Relaxed structures: YTe3

In a sheet of YTe3, every Y atom was replaced by La or Lu. Each began in the structure of YTe3, and the atoms and the in-plane lattice relaxed within its symmetry.

A sheet of YTe3, relaxed in PBE (VASP):
8
Lattice="4.3411 0 0 0 4.3411 0 0 0 22.0364" pbc="T T F"
Te 2.171 1.085 6.437
Te 0 3.256 6.437
Y 0 1.085 8.95
Te 2.171 3.256 9.88
Te 0 1.085 12.156
Y 2.171 3.256 13.086
Te 2.171 1.085 15.599
Te 0 3.256 15.599

A sheet of LuTe3, held on the lattice of YTe3, relaxed in PBE (VASP):
8
Lattice="4.341 0 0 0 4.341 0 0 0 22.0364" pbc="T T F"
Te 2.17 1.085 6.543
Te 0 3.256 6.543
Lu 0 1.085 9.007
Te 2.17 3.256 9.909
Te 0 1.085 12.128
Lu 2.17 3.256 13.029
Te 2.17 1.085 15.494
Te 0 3.256 15.494
